Relaxed structures: Ca2AgCu2

Films of Ca2AgCu2 with (010) faces were cut to different thicknesses. Each has the bulk's composition, and bare surfaces. Indices refer to the conventional cell of the ordered crystal (C2/c). The in-plane lattice was held at the bulk's, and all atoms relaxed.

Ca2AgCu2 (C2/c), relaxed in r2SCAN+D3(BJ):
{"group": "C2/c", "cell": {"a": 9.754, "b": 5.571, "c": 7.826, "beta": 104.16}, "sites": [["Ag", "4e", 0, 0.3527, 0.75], ["Ca", "8f", 0.1471, 0.1442, 0.1462], ["Cu", "8f", 0.1418, 0.3565, 0.5025]]}

The (010) surface of Ca2AgCu2 (C2/c), 5.6 Å film, relaxed in r2SCAN:
20
Lattice="7.8711 -0.0088 0 -2.3793 9.5738 0 0 0 16.9767" pbc="T T F"
Ca 4.724 1.376 6.524
Ca 4.704 8.185 6.524
Cu 6.84 3.33 6.792
Ag 4.714 4.78 6.825
Cu 2.587 6.23 6.792
Ca 1.888 3.329 7.561
Ca -0.332 6.24 7.561
Ag 1.968 -0.002 7.668
Cu 7.552 1.266 7.736
Cu 1.875 8.294 7.736
Cu 3.617 1.271 9.241
Cu -2.061 8.299 9.241
Ag 5.903 -0.007 9.309
Ca 5.823 3.325 9.416
Ca 3.604 6.236 9.416
Cu 2.905 3.335 10.185
Ag 0.778 4.785 10.152
Cu -1.348 6.235 10.185
Ca 0.788 1.38 10.453
Ca 0.768 8.189 10.453

The (010) surface of Ca2AgCu2 (C2/c), 5.6 Å film, relaxed in PBEsol:
20
Lattice="7.824 0.0001 0 -2.3543 9.4387 0 0 0 16.9767" pbc="T T F"
Ca 4.721 1.382 6.55
Ca 4.66 8.057 6.55
Cu 6.819 3.303 6.829
Cu 2.563 6.136 6.829
Ag 4.691 4.719 6.882
Ag 1.956 0 7.635
Ca 1.886 3.274 7.552
Ca -0.328 6.165 7.552
Cu 7.511 1.233 7.764
Cu 1.871 8.206 7.764
Cu 3.599 1.233 9.213
Cu -2.041 8.206 9.213
Ag 5.868 0 9.341
Ca 5.798 3.274 9.425
Ca 3.584 6.165 9.425
Cu 2.907 3.303 10.147
Ag 0.779 4.719 10.095
Cu -1.349 6.136 10.147
Ca 0.809 1.382 10.427
Ca 0.748 8.057 10.427

The (010) surface of Ca2AgCu2 (C2/c), 5.6 Å film, relaxed in r2SCAN+D3(BJ):
20
Lattice="7.8268 -0.0124 0 -2.3704 9.4622 0 0 0 16.9767" pbc="T T F"
Ca 4.691 1.361 6.488
Ca 4.678 8.083 6.488
Cu 6.811 3.281 6.791
Ag 4.685 4.722 6.823
Cu 2.559 6.163 6.791
Ag 1.957 -0.003 7.625
Ca 1.876 3.281 7.563
Ca -0.333 6.175 7.563
Cu 7.506 1.227 7.758
Cu 1.864 8.216 7.758
Cu 3.592 1.234 9.219
Cu -2.049 8.222 9.219
Ag 5.87 -0.009 9.352
Ca 5.79 3.274 9.414
Ca 3.58 6.169 9.414
Cu 2.898 3.287 10.185
Ag 0.772 4.728 10.153
Cu -1.355 6.169 10.185
Ca 0.778 1.367 10.488
Ca 0.765 8.089 10.488

The (010) surface of Ca2AgCu2 (C2/c), 8.4 Å film, relaxed in r2SCAN:
30
Lattice="7.8711 -0.0088 0 -2.3793 9.5738 0 0 0 19.7602" pbc="T T F"
Ca 4.707 1.379 6.478
Ca 4.721 8.181 6.478
Cu 6.874 3.345 6.703
Ag 4.714 4.78 6.714
Cu 2.553 6.216 6.703
Cu 7.534 1.256 7.646
Ca 1.885 3.344 7.633
Ca -0.329 6.226 7.633
Cu 1.893 8.305 7.646
Ag 1.968 -0.002 7.733
Cu 3.644 1.391 9.25
Cu 5.784 8.169 9.25
Ag 5.903 -0.007 9.319
Ca 5.891 3.372 9.312
Ca 3.537 6.188 9.312
Ca 0.791 1.406 10.448
Ag 0.778 4.785 10.441
Ca 0.766 8.164 10.448
Cu 3.038 3.387 10.511
Cu -1.482 6.183 10.511
Ag 4.714 4.78 12.028
Ca 4.796 1.434 12.127
Cu -0.853 3.523 12.114
Cu 2.409 6.047 12.114
Ca 4.631 8.126 12.127
Ag 1.968 -0.002 13.047
Cu -0.193 1.433 13.057
Cu 1.749 8.136 13.057
Ca 1.975 3.399 13.282
Ca -0.418 6.171 13.282

The (010) surface of Ca2AgCu2 (C2/c), 8.4 Å film, relaxed in PBEsol:
30
Lattice="7.824 0.0001 0 -2.3543 9.4387 0 0 0 19.7602" pbc="T T F"
Ca 4.696 1.381 6.518
Ca 4.686 8.058 6.518
Cu 6.852 3.317 6.737
Cu 2.53 6.122 6.737
Ag 4.691 4.719 6.759
Ag 1.956 0 7.733
Cu 7.488 1.229 7.684
Ca 1.881 3.292 7.664
Ca -0.324 6.146 7.664
Cu 1.894 8.21 7.684
Cu 3.624 1.362 9.248
Cu 5.758 8.077 9.248
Ca 5.856 3.328 9.322
Ca 3.526 6.111 9.322
Ag 5.868 0 9.354
Ca 0.791 1.391 10.438
Ag 0.779 4.719 10.406
Ca 0.767 8.048 10.438
Cu 3.023 3.357 10.512
Cu -1.465 6.081 10.512
Ag 4.691 4.719 12.028
Ca 4.765 1.427 12.096
Cu -0.841 3.491 12.076
Cu 2.398 5.948 12.076
Ca 4.616 8.012 12.096
Ag 1.956 0 13.002
Cu -0.205 1.403 13.024
Cu 1.762 8.036 13.024
Ca 1.951 3.338 13.242
Ca -0.394 6.101 13.242

The (010) surface of Ca2AgCu2 (C2/c), 8.4 Å film, relaxed in r2SCAN+D3(BJ):
30
Lattice="7.8268 -0.0124 0 -2.3704 9.4622 0 0 0 19.7602" pbc="T T F"
Ca 4.67 1.364 6.458
Ca 4.7 8.08 6.458
Cu 6.843 3.296 6.702
Ag 4.685 4.722 6.721
Cu 2.527 6.148 6.702
Ca 1.871 3.298 7.638
Ca -0.328 6.158 7.638
Ag 1.957 -0.003 7.721
Cu 7.483 1.22 7.669
Cu 1.887 8.224 7.669
Cu 3.622 1.367 9.245
Cu 5.748 8.077 9.245
Ca 5.854 3.326 9.306
Ca 3.516 6.117 9.306
Ag 5.87 -0.009 9.355
Ag 0.772 4.728 10.405
Ca 0.788 1.393 10.455
Cu 3.02 3.352 10.515
Cu -1.477 6.104 10.515
Ca 0.755 8.064 10.455
Ag 4.685 4.722 12.039
Ca 4.77 1.421 12.123
Cu -0.842 3.499 12.092
Cu 2.385 5.957 12.092
Ca 4.6 8.023 12.123
Ag 1.957 -0.003 13.039
Cu -0.201 1.423 13.058
Cu 1.744 8.033 13.058
Ca 1.972 3.355 13.303
Ca -0.429 6.101 13.303

The (010) surface of Ca2AgCu2 (C2/c), 11.1 Å film, relaxed in r2SCAN+D3(BJ):
40
Lattice="7.8268 -0.0124 0 -2.3704 9.4622 0 0 0 22.5438" pbc="T T F"
Ca 4.672 1.37 6.451
Ca 4.698 8.073 6.451
Cu 6.844 3.294 6.7
Ag 4.685 4.722 6.749
Cu 2.526 6.15 6.7
Ca 1.871 3.295 7.621
Ca -0.328 6.161 7.621
Ag 1.957 -0.003 7.69
Cu 7.487 1.214 7.672
Cu 1.883 8.23 7.672
Cu 3.61 1.355 9.217
Cu 5.76 8.088 9.217
Ag 5.87 -0.009 9.349
Ca 5.866 3.315 9.314
Ca 3.504 6.129 9.314
Cu 3.033 3.371 10.432
Cu -1.49 6.085 10.432
Ca 0.797 1.379 10.479
Ag 0.772 4.728 10.458
Ca 0.746 8.077 10.479
Ca 4.71 1.373 12.065
Cu 6.947 3.364 12.112
Ag 4.685 4.722 12.086
Cu 2.423 6.079 12.112
Ca 4.66 8.07 12.065
Ag 1.957 -0.003 13.195
Ca 1.953 3.321 13.23
Ca -0.41 6.135 13.23
Cu -0.304 1.362 13.327
Cu 1.847 8.094 13.327
Ag 5.87 -0.009 14.854
Cu 3.574 1.22 14.871
Ca 5.784 3.289 14.922
Ca 3.586 6.155 14.922
Cu -2.03 8.236 14.871
Cu 2.931 3.3 15.844
Ag 0.772 4.728 15.795
Cu -1.388 6.156 15.844
Ca 0.758 1.376 16.092
Ca 0.785 8.08 16.092
